Monoclinic La8Au2Ag from first principles

The starting structure is a calculated one from the Alexandria database (agm003530012).

How was it computed?
The geometry is from r2SCAN (VASP, 500 eV cutoff) under symmetry constraints. Values from PBEsol (VASP) and the machine-learned potential PET-MAD-S 1.6 follow a separate relaxation.

Computing times, on virtual CPUs of a shared Intel Xeon server
Method | k-points | One run
r2SCAN (VASP) | 6×5×6 | 7.3 min on 16 CPUs
PBEsol (VASP) | 6×5×6 | 3.6 min on 16 CPUs
MGGAC (VASP) | 6×5×6 | 3.2 min on 12 CPUs
PET-MAD-S 1.6 | n/a | under 1 s on 1 CPU
One run is the wall time to compute the 11-atom cell from scratch, at fixed geometry with those k-points, plus any analysis of its bands, orbitals and charges, which differs between methods.

The density of states is a broadened average over interpolated bands, and can be 20% or more from the value at the Fermi level itself. The k-mesh alone can make changes of about 3% in the density of states, so its trend here is hardly resolved.

Where are the atoms?
data_La8Au2Ag
_symmetry_space_group_name_H-M 'C2/m'
_symmetry_Int_Tables_number 12
_cell_length_a 19.319
_cell_length_b 5.296
_cell_length_c 7.192
_cell_angle_alpha 90
_cell_angle_beta 108.67
_cell_angle_gamma 90
loop_
_atom_site_label
_atom_site_fract_x
_atom_site_fract_y
_atom_site_fract_z
Ag1 0 0 0
La1 0.0886 0 0.4746
La2 0.1722 0 0.006
La3 0.3012 0 0.6532
La4 0.4777 0 0.2226
Au1 0.3277 0 0.2573

What does the calculation predict?
Formation energy (eV/atom): r2SCAN gives −0.399, PBEsol gives −0.330, PET-MAD-S 1.6 gives −0.358
Volume per atom (Å³): r2SCAN gives 31.69, PBEsol gives 29.56, PET-MAD-S 1.6 gives 31.14
Bulk modulus (GPa): PET-MAD-S 1.6 gives 31
Density of states within 0.4 eV of E_F (states/eV per atom): r2SCAN gives 0.99, PBEsol gives 1.06

It has no band gap in r2SCAN, and the states at the Fermi level are mainly La d. PBEsol in the program GPAW has no result, as it didn't converge within the allowed steps.

What is known of its stability?
At 0 K, PET-MAD-S 1.6 finds it unstable, with imaginary vibration at the zone centre (down to 28i cm⁻¹).